Relaxed structures: TiPt3Se8

One point defect at a time was put into TiPt3Se8: Se vacancy (site 2 of 4); Ti-on-Pt antisite (site 1 of 2). The perfect cell has 36 atoms. Its lattice was held, and the atoms relaxed.

A neutral Se vacancy (site 2 of 4) in TiPt3Se8 (P-3m1), 36-atom cell, relaxed in r2SCAN+D3(BJ):
{"group": "P31m", "cell": {"a": 6.386, "c": 21.886}, "sites": [["Pt", "3c", 0, 0.6658, 0.2393], ["Pt", "3c", 0, 0.6663, 0.7604], ["Pt", "3c", 0, 0.672, 0.9983], ["Se", "1a", 0, 0, 0.2991], ["Se", "1a", 0, 0, 0.5677], ["Se", "1a", 0, 0, 0.8216], ["Se", "2b", "1/3", "2/3", 0.0588], ["Se", "2b", "1/3", "2/3", 0.2999], ["Se", "2b", "1/3", "2/3", 0.5675], ["Se", "2b", "1/3", "2/3", 0.8201], ["Se", "3c", 0, 0.3271, 0.9411], ["Se", "3c", 0, 0.331, 0.1789], ["Se", "3c", 0, 0.3332, 0.4339], ["Se", "3c", 0, 0.3334, 0.6999], ["Ti", "3c", 0, 0.6663, 0.5005]]}

A neutral Se vacancy (site 2 of 4) in TiPt3Se8 (P-3m1), 36-atom cell, relaxed in rVV10:
{"group": "P31m", "cell": {"a": 6.532, "c": 21.692}, "sites": [["Pt", "3c", 0, 0.6655, 0.241], ["Pt", "3c", 0, 0.666, 0.7586], ["Pt", "3c", 0, 0.6721, 0.9992], ["Se", "1a", 0, 0, 0.3022], ["Se", "1a", 0, 0, 0.5686], ["Se", "1a", 0, 0, 0.8218], ["Se", "2b", "1/3", "2/3", 0.0612], ["Se", "2b", "1/3", "2/3", 0.3032], ["Se", "2b", "1/3", "2/3", 0.5684], ["Se", "2b", "1/3", "2/3", 0.82], ["Se", "3c", 0, 0.3249, 0.9401], ["Se", "3c", 0, 0.3312, 0.1788], ["Se", "3c", 0, 0.3329, 0.6965], ["Se", "3c", 0, 0.3332, 0.4324], ["Ti", "3c", 0, 0.6659, 0.5002]]}

A neutral Ti-on-Pt antisite (site 1 of 2) in TiPt3Se8 (P-3m1), 36-atom cell, relaxed in r2SCAN+D3(BJ):
{"group": "P-31m", "cell": {"a": 6.386, "c": 21.886}, "sites": [["Pt", "2c", "1/3", "2/3", 0], ["Pt", "2e", 0, 0, 0.2477], ["Pt", "4h", "1/3", "2/3", 0.2467], ["Se", "6k", 0, 0.3315, 0.8129], ["Se", "6k", 0, 0.3333, 0.5666], ["Se", "6k", 0, 0.3345, 0.3072], ["Se", "6k", 0, 0.3378, 0.0634], ["Ti", "1a", 0, 0, 0], ["Ti", "1b", 0, 0, 0.5], ["Ti", "2d", "1/3", "2/3", 0.5]]}

A neutral Ti-on-Pt antisite (site 1 of 2) in TiPt3Se8 (P-3m1), 36-atom cell, relaxed in rVV10:
{"group": "P-31m", "cell": {"a": 6.532, "c": 21.692}, "sites": [["Pt", "2c", "1/3", "2/3", 0], ["Pt", "2e", 0, 0, 0.2471], ["Pt", "4h", "1/3", "2/3", 0.2461], ["Se", "6k", 0, 0.3315, 0.8152], ["Se", "6k", 0, 0.3333, 0.5678], ["Se", "6k", 0, 0.3342, 0.3083], ["Se", "6k", 0, 0.335, 0.0649], ["Ti", "1a", 0, 0, 0], ["Ti", "1b", 0, 0, 0.5], ["Ti", "2d", "1/3", "2/3", 0.5]]}
